Crystal record: Mg2Ge4Te2SSe3 (Cm)

This crystal was derived from Mg2Pb4S3Se3 (Cm; itself made from PbS by substitution) by replacing Pb by Ge, then replacing 66.7% of the S by Te in an ordered pattern.

Method
We optimised the atoms and lattice with plane-wave PBEsol in our DFT code, keeping the symmetry. We then ran G0W0@r2SCAN (VASP) and the hybrid r2SCANh+SOC (our DFT code) on the result.

Computing times, on virtual CPUs of a shared AMD EPYC server
Method | k-points | One run
PBEsol (our DFT code) | 7×4×7 | 2.2 min on 1 CPU
TM (VASP) | 7×4×7 | not given
r2SCAN (GPAW) | 7×4×7 | not given
HSE06 (our DFT code) | 4×3×4 | 2.7 min on 2 CPUs
r2SCANh+SOC (our DFT code) | 4×3×4 | 11 min on 12 CPUs
G0W0@r2SCAN (VASP) | 4×2×4 | not given
evGW@r2SCAN (VASP) | 3×2×3 | not given
One run is the wall time to compute the 12-atom cell from scratch, at fixed geometry with those k-points, plus any analysis of its bands, orbitals and charges, which differs between methods.

The G0W0@r2SCAN gap is rough, as its basis and k-mesh aren't fully converged. The formation energy's elemental references include the S8 molecule. r2SCANh is a global hybrid on r2SCAN.

Structure
The crystal is monoclinic (Cm). Its primitive cell in POSCAR format:
Mg2Ge4Te2SSe3
1.0
0 3.9965 0
-2.2795 0 6.5992
10.2967 -1.9983 0.0138
Mg Te S Se Ge
2 2 1 3 4
Direct
0.0071 0.9761 0.0143
0.5121 0.5368 0.0242
0.9218 0.2414 0.8436
0.7446 0.738 0.4893
0.0782 0.7323 0.1563
0.4174 0.7371 0.8349
0.2468 0.2454 0.4937
0.5751 0.2259 0.1502
0.331 0.0186 0.662
0.8392 0.5132 0.6784
0.6689 0.0321 0.3379
0.1577 0.5032 0.3153

Properties
Property | Method and value
Band gap (eV) | PBEsol gives 0.30, G0W0@r2SCAN gives 0.58, r2SCANh+SOC gives 0.77
Formation energy (eV/atom) | PBEsol gives −0.474
Volume per atom (Å³) | PBEsol gives 22.64
Bulk modulus (GPa) | PBEsol gives 45

In PBEsol the gap is direct. evGW@r2SCAN tends to overestimate gaps. The self-consistent evGW@r2SCAN in the program VASP gives a band gap of 0.54 eV.

Stability
At 0 K, PBEsol finds no imaginary vibration at the zone centre.